Relaxed structures: Li2IrSi3

Films of Li2IrSi3 with (10-10) faces were cut to different thicknesses. Each has the bulk's composition, and bare surfaces. The in-plane lattice was held at the bulk's, and all atoms relaxed.

Li2IrSi3 (P63/mmc), relaxed in PBEsol:
{"group": "P6_3/mmc", "cell": {"a": 4.977, "c": 7.849}, "sites": [["Ir", "2a", 0, 0, 0], ["Li", "4f", "1/3", "2/3", 0.0594], ["Si", "6h", 0.1713, 0.3425, 0.75]]}

The (10-10) surface of Li2IrSi3 (P63/mmc), 4.3 Å film, relaxed in r2SCAN:
12
Lattice="4.9829 0 0 0 7.8697 0 0 0 15.9518" pbc="T T F"
Si 2.491 1.967 6.321
Li 0 0.328 6.537
Li 0 3.607 6.537
Si 1.204 5.902 7.493
Si 3.779 5.902 7.493
Ir 2.491 0 7.976
Ir 2.491 3.935 7.976
Si 1.204 1.967 8.459
Si 3.779 1.967 8.459
Li 0 4.263 9.415
Li 0 7.542 9.415
Si 2.491 5.902 9.631

The (10-10) surface of Li2IrSi3 (P63/mmc), 4.3 Å film, relaxed in PBEsol:
12
Lattice="4.9781 0 0 0 7.8506 0 0 0 15.9518" pbc="T T F"
Si 2.489 1.963 6.328
Li 0 0.342 6.557
Li 0 3.583 6.557
Si 1.198 5.888 7.473
Si 3.78 5.888 7.473
Ir 2.489 0 7.976
Ir 2.489 3.925 7.976
Si 1.198 1.963 8.479
Si 3.78 1.963 8.479
Li 0 4.267 9.395
Li 0 7.509 9.395
Si 2.489 5.888 9.623

The (10-10) surface of Li2IrSi3 (P63/mmc), 8.6 Å film, relaxed in r2SCAN:
24
Lattice="4.9829 0 0 0 7.8697 0 0 0 20.2613" pbc="T T F"
Si 2.491 1.967 6.494
Li 0 0.38 6.711
Li 0 3.555 6.711
Si 1.173 5.902 7.387
Si 3.81 5.902 7.387
Ir 2.491 3.947 7.912
Ir 2.491 7.858 7.912
Si 1.183 1.967 8.646
Si 3.8 1.967 8.646
Li 0 4.43 9.519
Si 2.491 5.902 9.497
Li 0 7.374 9.519
Li 2.491 0.495 10.742
Li 2.491 3.44 10.742
Si 0 1.967 10.764
Si 1.309 5.902 11.615
Si 3.674 5.902 11.615
Ir 0 0.012 12.35
Ir 0 3.923 12.35
Si 1.319 1.967 12.874
Si 3.664 1.967 12.874
Li 2.491 4.314 13.551
Li 2.491 7.49 13.551
Si 0 5.902 13.767

The (10-10) surface of Li2IrSi3 (P63/mmc), 8.6 Å film, relaxed in PBEsol:
24
Lattice="4.9781 0 0 0 7.8506 0 0 0 20.2613" pbc="T T F"
Si 2.489 1.963 6.485
Li 0 0.392 6.727
Li 0 3.533 6.727
Si 1.171 5.888 7.377
Si 3.808 5.888 7.377
Ir 2.489 3.937 7.918
Ir 2.489 7.839 7.918
Si 1.187 1.963 8.654
Si 3.791 1.963 8.654
Li 0 4.422 9.513
Si 2.489 5.888 9.496
Li 0 7.353 9.513
Li 2.489 0.497 10.748
Li 2.489 3.428 10.748
Si 0 1.963 10.765
Si 1.302 5.888 11.608
Si 3.676 5.888 11.608
Ir 0 0.012 12.343
Ir 0 3.913 12.343
Si 1.318 1.963 12.884
Si 3.66 1.963 12.884
Li 2.489 4.317 13.534
Li 2.489 7.459 13.534
Si 0 5.888 13.777

The (10-10) surface of Li2IrSi3 (P63/mmc), 12.9 Å film, relaxed in r2SCAN:
36
Lattice="4.9829 0 0 0 7.8697 0 0 0 24.5707" pbc="T T F"
Si 2.491 1.967 6.512
Li 0 0.394 6.737
Li 0 3.54 6.737
Si 1.184 5.902 7.378
Si 3.799 5.902 7.378
Ir 2.491 3.943 7.868
Ir 2.491 7.861 7.868
Si 1.198 1.967 8.685
Si 3.785 1.967 8.685
Li 0 4.409 9.512
Si 2.491 5.902 9.472
Li 0 7.396 9.512
Si 0 1.967 10.772
Li 2.491 0.484 10.855
Li 2.491 3.451 10.855
Si 1.298 5.902 11.577
Si 3.685 5.902 11.577
Ir 0 0 12.285
Ir 0 3.935 12.285
Si 1.298 1.967 12.993
Si 3.685 1.967 12.993
Li 2.491 4.419 13.716
Li 2.491 7.385 13.716
Si 0 5.902 13.799
Li 0 0.474 15.059
Si 2.491 1.967 15.099
Li 0 3.461 15.059
Si 1.198 5.902 15.886
Si 3.785 5.902 15.886
Ir 2.491 0.008 16.703
Ir 2.491 3.927 16.703
Si 1.184 1.967 17.193
Si 3.799 1.967 17.193
Li 0 4.329 17.833
Li 0 7.475 17.833
Si 2.491 5.902 18.059

The (10-10) surface of Li2IrSi3 (P63/mmc), 12.9 Å film, relaxed in PBEsol:
36
Lattice="4.9781 0 0 0 7.8506 0 0 0 24.5707" pbc="T T F"
Si 2.489 1.963 6.502
Li 0 0.404 6.751
Li 0 3.521 6.751
Si 1.18 5.888 7.371
Si 3.798 5.888 7.371
Ir 2.489 3.933 7.884
Ir 2.489 7.843 7.884
Si 1.201 1.963 8.691
Si 3.777 1.963 8.691
Li 0 4.404 9.508
Si 2.489 5.888 9.474
Li 0 7.372 9.508
Si 0 1.963 10.776
Li 2.489 0.487 10.855
Li 2.489 3.439 10.855
Si 1.294 5.888 11.573
Si 3.684 5.888 11.573
Ir 0 0 12.285
Ir 0 3.925 12.285
Si 1.294 1.963 12.998
Si 3.684 1.963 12.998
Li 2.489 4.412 13.716
Li 2.489 7.364 13.716
Si 0 5.888 13.794
Li 0 0.479 15.063
Si 2.489 1.963 15.097
Li 0 3.447 15.063
Si 1.201 5.888 15.88
Si 3.777 5.888 15.88
Ir 2.489 0.008 16.686
Ir 2.489 3.918 16.686
Si 1.18 1.963 17.2
Si 3.798 1.963 17.2
Li 0 4.33 17.82
Li 0 7.446 17.82
Si 2.489 5.888 18.069
